Relaxed structures: Pd5Al2

One point defect at a time was put into Pd5Al2: Al vacancy; Pd-on-Al antisite; Pd vacancy (13-fold site). The perfect cell has 28 atoms. Its lattice was held, and the atoms relaxed.

Pd5Al2 (P-1), relaxed in r2SCAN:
{"group": "P-1", "cell": {"a": 4.549, "b": 6.673, "c": 7.215, "alpha": 96.72, "beta": 90.0, "gamma": 109.93}, "sites": [["Al", "2i", 0.1164, 0.8284, 0.401], ["Al", "2i", 0.2881, 0.1717, 0.099], ["Pd", "2i", 0.0372, 0.4346, 0.3188], ["Pd", "2i", 0.1841, 0.7598, 0.0526], ["Pd", "2i", 0.2404, 0.9999, 0.75], ["Pd", "2i", 0.3973, 0.4346, 0.8188], ["Pd", "2i", 0.4244, 0.2404, 0.4475]]}

Pd5Al2 (P-1), relaxed in PBEsol:
{"group": "P-1", "cell": {"a": 4.529, "b": 6.613, "c": 7.178, "alpha": 96.45, "beta": 90.0, "gamma": 110.02}, "sites": [["Al", "2i", 0.1193, 0.8314, 0.3995], ["Al", "2i", 0.288, 0.1686, 0.1005], ["Pd", "2i", 0.0355, 0.4351, 0.319], ["Pd", "2i", 0.1794, 0.7525, 0.0499], ["Pd", "2i", 0.2516, 0.9999, 0.75], ["Pd", "2i", 0.3996, 0.4351, 0.819], ["Pd", "2i", 0.4269, 0.2475, 0.4502]]}

A neutral Al vacancy in Pd5Al2 (P-1), 28-atom cell, relaxed in r2SCAN:
27
Lattice="6.273 -2.2746 0.0166 -0.9171 4.5493 7.1564 -0.9171 -4.5493 7.1564" pbc="T T T"
Pd -0.198 -1.08 1.791
Pd 2.445 -0.815 2.312
Al 4.848 -1.353 2.845
Pd 1.064 1.393 3.107
Pd 4.309 -3.655 3.983
Al 0.57 -0.886 4.298
Pd 2.949 -1.461 4.9
Pd -0.665 1.139 5.349
Pd 1.987 -3.737 5.837
Pd 1.971 0.809 5.876
Al 4.384 -3.196 6.47
Al 4.397 1.374 6.493
Pd 0.609 -1.446 6.794
Pd 0.659 3.195 6.835
Pd 3.771 -5.417 7.531
Pd 3.815 -0.898 7.556
Al 0.102 0.906 7.845
Pd 2.384 -3.114 8.418
Pd 2.492 1.454 8.476
Pd 5.071 -3.315 8.964
Pd 1.492 -0.828 9.427
Al 3.885 -1.357 10.069
Pd 0.159 1.381 10.362
Pd 3.312 -3.666 11.119
Al -0.4 -0.956 11.47
Pd 2.004 -1.466 12.038
Pd -1.595 1.053 12.553

A neutral Al vacancy in Pd5Al2 (P-1), 28-atom cell, relaxed in PBEsol:
27
Lattice="6.2135 -2.2645 0.0304 -0.8926 4.529 7.1223 -0.8926 -4.529 7.1223" pbc="T T T"
Pd -0.194 -1.152 1.793
Pd 2.43 -0.829 2.308
Al 4.84 -1.337 2.825
Pd 1.11 1.375 3.12
Pd 4.21 -3.63 3.953
Al 0.538 -0.899 4.297
Pd 2.921 -1.441 4.882
Pd -0.656 1.189 5.321
Pd 1.983 -3.706 5.827
Pd 1.959 0.816 5.852
Al 4.386 -3.194 6.436
Al 4.389 1.369 6.468
Pd 0.668 -1.437 6.794
Pd 0.707 3.193 6.82
Pd 3.706 -5.392 7.486
Pd 3.744 -0.908 7.506
Al 0.095 0.918 7.823
Pd 2.368 -3.118 8.389
Pd 2.488 1.438 8.435
Pd 5.045 -3.341 8.935
Pd 1.512 -0.837 9.391
Al 3.908 -1.331 10.018
Pd 0.245 1.364 10.341
Pd 3.257 -3.639 11.053
Al -0.393 -0.955 11.423
Pd 2.004 -1.448 11.99
Pd -1.552 1.105 12.49

A neutral Pd-on-Al antisite in Pd5Al2 (P-1), 28-atom cell, relaxed in r2SCAN:
28
Lattice="6.273 -2.2746 0.0166 -0.9171 4.5493 7.1564 -0.9171 -4.5493 7.1564" pbc="T T T"
Pd 2.446 -0.828 2.34
Al 4.978 -1.319 2.739
Pd 1.213 1.424 3.335
Pd 4.245 -3.575 3.948
Al 0.533 -0.924 4.262
Pd 2.914 -1.437 4.9
Pd -0.67 1.07 5.346
Pd 1.915 -3.69 5.904
Pd 2.037 0.861 5.901
Al 4.379 -3.222 6.455
Al 4.45 1.451 6.537
Pd 0.644 -1.323 6.747
Pd 0.685 3.112 6.813
Pd 3.54 -5.381 7.43
Pd 3.758 -0.928 7.475
Pd -0.159 -3.626 7.936
Al 0.072 0.907 7.883
Pd 2.461 -3.124 8.489
Pd 2.525 1.453 8.484
Pd 5.115 -3.406 8.973
Pd -1.124 3.153 8.985
Pd 1.53 -0.84 9.378
Al 3.928 -1.349 10.004
Pd 0.289 1.313 10.415
Pd 3.341 -3.662 11.162
Al -0.436 -0.914 11.494
Pd 1.988 -1.395 11.975
Pd 4.629 -1.098 12.456

A neutral Pd-on-Al antisite in Pd5Al2 (P-1), 28-atom cell, relaxed in PBEsol:
28
Lattice="6.2135 -2.2645 0.0304 -0.8926 4.529 7.1223 -0.8926 -4.529 7.1223" pbc="T T T"
Pd 2.424 -0.825 2.331
Al 4.941 -1.316 2.736
Pd 1.238 1.417 3.318
Pd 4.177 -3.566 3.921
Al 0.522 -0.919 4.256
Pd 2.896 -1.433 4.881
Pd 5.507 -5.57 5.297
Pd -0.65 1.106 5.32
Pd 1.908 -3.676 5.884
Pd 2.03 0.853 5.874
Al 4.366 -3.206 6.426
Al 4.436 1.443 6.51
Pd 0.691 -1.328 6.745
Pd 0.728 3.094 6.797
Pd 3.514 -5.352 7.4
Pd 3.708 -0.919 7.441
Pd -0.143 -3.626 7.899
Al 0.081 0.9 7.854
Pd 2.518 1.448 8.445
Pd 2.448 -3.11 8.453
Pd 5.086 -3.422 8.941
Pd -1.092 3.118 8.939
Pd 1.537 -0.831 9.35
Al 3.918 -1.35 9.968
Pd 0.331 1.317 10.383
Pd 3.3 -3.65 11.103
Al -0.418 -0.91 11.445
Pd 1.997 -1.392 11.935

A neutral Pd vacancy (13-fold site) in Pd5Al2 (P-1), 28-atom cell, relaxed in r2SCAN:
27
Lattice="6.273 -2.2746 0.0166 -0.9171 4.5493 7.1564 -0.9171 -4.5493 7.1564" pbc="T T T"
Pd 5.989 -3.35 1.793
Pd 2.327 -0.69 2.325
Al 4.731 -1.362 2.875
Pd 4.299 -3.678 3.989
Al 0.561 -0.853 4.238
Pd 2.92 -1.462 4.874
Pd -0.677 1.086 5.297
Pd 1.952 0.829 5.826
Pd 1.988 -3.738 5.883
Al 4.371 -3.18 6.478
Al 4.35 1.371 6.456
Pd 0.622 -1.386 6.772
Pd 0.605 3.161 6.788
Pd 3.764 -0.852 7.519
Pd 3.841 -5.449 7.557
Al 0.032 0.894 7.856
Al 0.09 -3.595 7.951
Pd 2.522 -3.075 8.453
Pd 2.397 1.507 8.477
Pd -1.095 -1.21 8.985
Pd 1.522 -0.838 9.478
Al 3.937 -1.377 10.024
Pd 0.171 1.389 10.347
Pd 3.377 -3.653 11.122
Al -0.337 -1.034 11.423
Pd 2.037 -1.441 12.072
Pd -1.564 1.031 12.516

A neutral Pd vacancy (13-fold site) in Pd5Al2 (P-1), 28-atom cell, relaxed in PBEsol:
27
Lattice="6.2135 -2.2645 0.0304 -0.8926 4.529 7.1223 -0.8926 -4.529 7.1223" pbc="T T T"
Pd 2.314 -0.698 2.319
Al 4.714 -1.348 2.863
Pd 4.22 -3.653 3.959
Al 0.539 -0.855 4.234
Pd 2.898 -1.441 4.857
Pd 5.545 -1.134 5.315
Pd 1.946 0.841 5.793
Pd 1.992 -3.708 5.862
Al 4.349 1.355 6.423
Al 4.37 -3.182 6.451
Pd 0.681 -1.371 6.768
Pd 0.663 3.159 6.775
Pd 3.775 -5.438 7.512
Pd 3.693 -0.849 7.476
Al 0.025 0.905 7.833
Al 0.092 -3.572 7.936
Pd 2.521 -3.072 8.421
Pd 2.387 1.485 8.442
Pd -1.062 -1.266 8.94
Pd 5.044 1.138 8.916
Pd 1.53 -0.848 9.444
Al 3.947 -1.359 9.976
Pd 0.241 1.378 10.325
Pd 3.334 -3.624 11.059
Al -0.322 -1.055 11.377
Pd 2.048 -1.421 12.023
Pd -1.515 1.076 12.459
